Relaxed structures: Pd2NiAu

Films of Pd2NiAu with (10-10) faces were cut to different thicknesses. Each has the bulk's composition, and bare surfaces. The in-plane lattice was held at the bulk's, and all atoms relaxed.

The (10-10) surface of Pd2NiAu (R-3m), 4.0 Å film, spin-polarized, relaxed in r2SCAN:
20
Lattice="2.7851 0 0 0 26.438 0 0 0 16.1799" pbc="T T F"
Pd 1.393 1.924 6.511
Au 1.393 22.144 6.531
Pd 0 11.084 6.955
Pd 1.393 15.995 6.96
Au 0 4.268 7.071
Ni 0 18.126 7.109
Ni 1.393 8.994 7.224
Pd 0 24.462 7.325
Pd 1.393 6.515 7.992
Ni 1.393 0 8.09
Au 1.393 13.219 8.09
Pd 1.393 19.923 8.187
Pd 0 1.976 8.855
Ni 1.393 17.444 8.956
Ni 0 8.312 9.071
Au 0 22.17 9.109
Pd 1.393 10.443 9.22
Pd 0 15.354 9.225
Au 1.393 4.294 9.649
Pd 1.393 24.514 9.669

The (10-10) surface of Pd2NiAu (R-3m), 4.0 Å film, spin-polarized, relaxed in PBEsol:
20
Lattice="2.7539 0 0 0 26.1692 0 0 0 16.1799" pbc="T T F"
Au 1.377 21.945 6.517
Pd 1.377 1.927 6.554
Pd 1.377 15.738 6.885
Pd 0 10.937 7.039
Au 0 4.238 7.125
Ni 1.377 8.832 7.205
Ni 0 17.839 7.192
Pd 0 24.225 7.288
Pd 1.377 6.447 8.028
Ni 1.377 0 8.09
Au 1.377 13.085 8.09
Pd 1.377 19.722 8.152
Pd 0 1.944 8.892
Ni 0 8.33 8.988
Ni 1.377 17.337 8.975
Pd 0 15.232 9.141
Au 0 21.931 9.055
Pd 1.377 10.431 9.295
Pd 1.377 24.242 9.626
Au 1.377 4.224 9.663

The (10-10) surface of Pd2NiAu (R-3m), 4.8 Å film, spin-polarized, relaxed in r2SCAN:
24
Lattice="2.7851 0 0 0 26.438 0 0 0 16.9749" pbc="T T F"
Pd 1.393 2.315 6.343
Au 1.393 22.496 6.44
Au 0 4.556 7.08
Pd 0 11.018 7.07
Pd 1.393 15.934 7.147
Ni 1.393 8.95 7.395
Pd 1.393 20.047 7.541
Pd 0 24.601 7.539
Ni 0 17.959 7.594
Ni 1.393 0.249 7.711
Au 1.393 13.272 7.858
Pd 1.393 6.62 8.231
Pd 0 2.192 8.744
Au 0 21.979 9.117
Ni 0 8.563 9.263
Pd 1.393 10.65 9.436
Pd 0 15.204 9.434
Ni 1.393 17.292 9.381
Ni 0 26.301 9.58
Pd 0 19.317 9.828
Au 1.393 4.257 9.895
Pd 1.393 24.233 9.905
Au 0 12.755 10.535
Pd 0 6.498 10.632

The (10-10) surface of Pd2NiAu (R-3m), 4.8 Å film, spin-polarized, relaxed in PBEsol:
24
Lattice="2.7539 0 0 0 26.1692 0 0 0 16.9749" pbc="T T F"
Pd 1.377 2.271 6.38
Au 1.377 22.267 6.426
Au 0 4.483 7.144
Pd 0 10.921 7.095
Pd 1.377 15.742 7.183
Ni 1.377 8.883 7.384
Pd 1.377 19.846 7.507
Pd 0 24.322 7.547
Ni 0 17.767 7.588
Ni 1.377 0.242 7.722
Au 1.377 13.137 7.922
Pd 1.377 6.578 8.197
Pd 0 2.145 8.778
Au 0 21.755 9.053
Ni 0 8.481 9.253
Pd 1.377 10.57 9.428
Ni 1.377 17.125 9.387
Pd 0 15.047 9.468
Ni 0 26.009 9.59
Au 1.377 4.24 9.831
Pd 0 19.15 9.792
Pd 1.377 23.971 9.879
Au 0 12.626 10.549
Pd 0 6.452 10.594

The (10-10) surface of Pd2NiAu (R-3m), 5.6 Å film, spin-polarized, relaxed in r2SCAN:
28
Lattice="2.7851 0 0 0 26.438 0 0 0 17.7698" pbc="T T F"
Pd 1.393 15.78 6.321
Au 1.393 22.299 6.43
Pd 1.393 1.935 6.839
Ni 1.393 8.772 6.971
Pd 0 10.828 7.222
Ni 0 17.688 7.205
Au 0 4.309 7.413
Au 1.393 13.24 7.584
Pd 0 24.512 7.568
Pd 1.393 19.74 7.779
Pd 1.393 6.582 8.139
Ni 1.393 26.432 8.436
Pd 0 15.547 8.616
Ni 0 8.813 8.885
Au 0 22.032 8.885
Pd 0 2.078 9.154
Ni 1.393 17.632 9.334
Pd 1.393 11.044 9.631
Pd 1.393 24.324 9.99
Au 1.393 4.386 10.186
Pd 0 19.552 10.202
Au 0 13.316 10.357
Pd 0 6.797 10.548
Ni 0 26.375 10.565
Ni 1.393 8.854 10.799
Pd 1.393 15.691 10.931
Au 1.393 21.764 11.34
Pd 1.393 1.846 11.449

The (10-10) surface of Pd2NiAu (R-3m), 5.6 Å film, spin-polarized, relaxed in PBEsol:
28
Lattice="2.7539 0 0 0 26.1692 0 0 0 17.7698" pbc="T T F"
Pd 1.377 15.655 6.371
Au 1.377 22.121 6.442
Pd 1.377 1.937 6.846
Ni 1.377 8.712 6.977
Pd 0 10.762 7.232
Ni 0 17.561 7.294
Au 0 4.291 7.425
Au 1.377 13.119 7.613
Pd 0 24.267 7.598
Pd 1.377 19.601 7.754
Pd 1.377 6.547 8.152
Ni 1.377 0.007 8.496
Pd 0 15.344 8.638
Ni 0 8.723 8.885
Au 0 21.808 8.885
Pd 0 2.102 9.132
Ni 1.377 17.44 9.274
Pd 1.377 10.899 9.618
Pd 1.377 24.014 10.016
Au 1.377 4.327 10.157
Pd 0 19.349 10.172
Au 0 13.155 10.344
Pd 0 6.685 10.538
Ni 0 26.055 10.476
Ni 1.377 8.735 10.793
Pd 1.377 15.509 10.924
Au 1.377 21.495 11.328
Pd 1.377 1.791 11.399

The (10-10) surface of Pd2NiAu (R-3m), 6.4 Å film, spin-polarized, relaxed in r2SCAN:
32
Lattice="2.7851 0 0 0 26.438 0 0 0 18.5648" pbc="T T F"
Au 1.393 22.206 6.31
Pd 1.393 2.044 6.612
Pd 1.393 15.794 6.649
Ni 1.393 8.83 7.07
Au 0 4.404 7.233
Pd 0 10.884 7.263
Pd 0 24.504 7.267
Ni 0 17.684 7.524
Au 1.393 13.245 7.82
Pd 1.393 19.743 7.889
Ni 1.393 0.019 8.133
Pd 1.393 6.657 8.209
Au 0 22.067 8.772
Pd 0 2.025 8.93
Pd 0 15.423 8.95
Ni 0 8.802 9.033
Ni 1.393 17.636 9.532
Pd 1.393 11.015 9.615
Pd 1.393 24.413 9.635
Au 1.393 4.371 9.793
Pd 0 19.781 10.356
Ni 0 26.419 10.431
Pd 0 6.695 10.676
Au 0 13.193 10.745
Ni 1.393 8.754 11.041
Pd 1.393 1.934 11.297
Pd 1.393 15.554 11.302
Au 1.393 22.034 11.332
Ni 0 17.608 11.495
Pd 0 10.644 11.915
Pd 0 24.394 11.953
Au 0 4.232 12.255

The (10-10) surface of Pd2NiAu (R-3m), 6.4 Å film, spin-polarized, relaxed in PBEsol:
32
Lattice="2.7539 0 0 0 26.1692 0 0 0 18.5648" pbc="T T F"
Au 1.377 22.027 6.344
Pd 1.377 2.008 6.633
Pd 1.377 15.639 6.729
Ni 1.377 8.813 7.13
Au 0 4.345 7.22
Pd 0 10.865 7.216
Pd 0 24.277 7.269
Ni 0 17.552 7.559
Au 1.377 13.161 7.898
Pd 1.377 19.604 7.914
Ni 1.377 0.039 8.196
Pd 1.377 6.584 8.175
Au 0 21.852 8.797
Pd 0 2.04 8.945
Ni 0 8.656 9.035
Pd 0 15.342 9.027
Pd 1.377 10.827 9.538
Ni 1.377 17.514 9.53
Pd 1.377 24.13 9.62
Au 1.377 4.317 9.768
Pd 0 19.585 10.39
Ni 0 26.13 10.368
Pd 0 6.566 10.651
Au 0 13.008 10.667
Ni 1.377 8.618 11.006
Pd 1.377 1.892 11.296
Pd 1.377 15.305 11.349
Au 1.377 21.824 11.345
Ni 0 17.356 11.435
Pd 0 10.53 11.836
Pd 0 24.161 11.932
Au 0 4.142 12.221
